Monoclinic PdAlF6 from first principles

This crystal was modelled from PtInF6 (C2/m) by replacing Pt by Pd, then replacing In by Al.

r2SCAN+rVV10: meta-GGA DFT (VASP), gave the structure
rev-vdW-DF2: plane-wave DFT (VASP), relaxed for itself

Computing times, on virtual CPUs of a shared Intel Xeon server
Method | k-points | One run
r2SCAN+rVV10 (VASP) | 8×8×7 | 3.5 min on 4 CPUs
rev-vdW-DF2 (VASP) | 8×8×7 | 2.2 min on 8 CPUs
mTASK (VASP) | 8×8×7 | 28 min on 2 CPUs
One run is the wall time to compute the 8-atom cell from scratch, at fixed geometry with those k-points, plus any analysis of its bands, orbitals and charges, which differs between methods.

The density of states is a broadened average over interpolated bands, and can be 20% or more from the value at the Fermi level itself. A review of the runs doubts the density of states, as the average over energy may be far from the value at the Fermi level itself, and can even change the other way.

The crystal is monoclinic (C2/m). Its primitive cell in extended XYZ format, in Å:
8
Lattice="2.4411 -4.066 -0.0237 2.4411 4.066 -0.0237 -1.2925 0 4.6853" pbc="T T T"
F 0.389 0 3.367
F 3.201 0 1.271
F 0.969 1.23 1.211
F 2.621 -1.23 3.427
F 2.621 1.23 3.427
F 0.969 -1.23 1.211
Al 1.795 0 2.319
Pd 0 0 0

Method | Formation energy (eV/atom) | Volume per atom (Å³) | Density of states at E_F (states/eV per atom)
r2SCAN+rVV10 | −2.537 | 11.59 | 0.67
rev-vdW-DF2 | −2.350 | 12.18 | 0.72

It has no band gap in r2SCAN+rVV10, and the states at the Fermi level are mainly Pd d and F p. The hybrid HSE06 in the program VASP has no result, as it failed a test of convergence. PBEsol+DMFT in the program w2dynamics has no result, as its Monte Carlo chains stayed in different states.